Crystal record: VNbO4 (P2/c)

The starting structure is a calculated one from the Open Quantum Materials Database.

Method
We optimised the atoms and lattice with plane-wave HSE06 in our DFT code, keeping the symmetry. For comparison we relaxed it with r2SCAN (our DFT code) and the machine-learned potential MACE-MPA-0.

Computing times, on virtual CPUs of a shared AMD EPYC server
Method | k-points | One run
HSE06 (our DFT code) | 7×6×6 | 1.7 min on 8 CPUs
r2SCAN (our DFT code) | 7×6×6 | 99 s on 2 CPUs
r2SCAN (our DFT code, second run) | 7×6×6 | 3.9 min on 2 CPUs
v2-sregTM (VASP) | 7×6×6 | not given
MACE-MPA-0 | n/a | under 1 s on 1 CPU
One run is the wall time to compute the 12-atom cell from scratch, at fixed geometry with those k-points, plus any analysis of its bands, orbitals and charges, which differs between methods.

Bulk VNbO4 was computed with parallel spins. At its relaxed geometry under PBEsol, the lower of two antiparallel starts ends within 15 meV per magnetic atom, so the true order is left open.

Structure
The crystal is monoclinic (P2/c). Its primitive cell in extended XYZ format, in Å:
12
Lattice="4.6425 0 0.009 0 5.5738 0 -0.1277 0 5.0153" pbc="T T T"
O 1.022 0.644 0.405
O 3.493 4.93 4.619
O 3.557 0.644 2.111
O 0.958 4.93 2.913
O 1.178 2.135 2.951
O 3.337 3.439 2.073
O 3.273 2.135 4.581
O 1.242 3.439 0.444
V 2.225 3.665 3.766
V 2.289 1.909 1.258
Nb -0.096 1.008 3.761
Nb -0.032 4.566 1.254

Properties
Property | Method and value
Band gap (eV) | HSE06 gives 2.43, r2SCAN gives 0.32
Formation energy (eV/atom) | HSE06 gives −2.793, r2SCAN gives −2.820
Spin moment per atom (μB) | HSE06 gives 0.33, r2SCAN gives 0.33
Volume per atom (Å³) | HSE06 gives 10.82, r2SCAN gives 10.87, MACE-MPA-0 gives 11.52

PBEsol+DMFT in the program w2dynamics has no result, as its self-consistent loop didn't settle.

Experiment
A sample of this composition has been made, with a cell that fits P42/mnm (Ding et al., 2023).

Stability
At 0 K, PBEsol in our DFT code finds no imaginary vibration at the zone centre.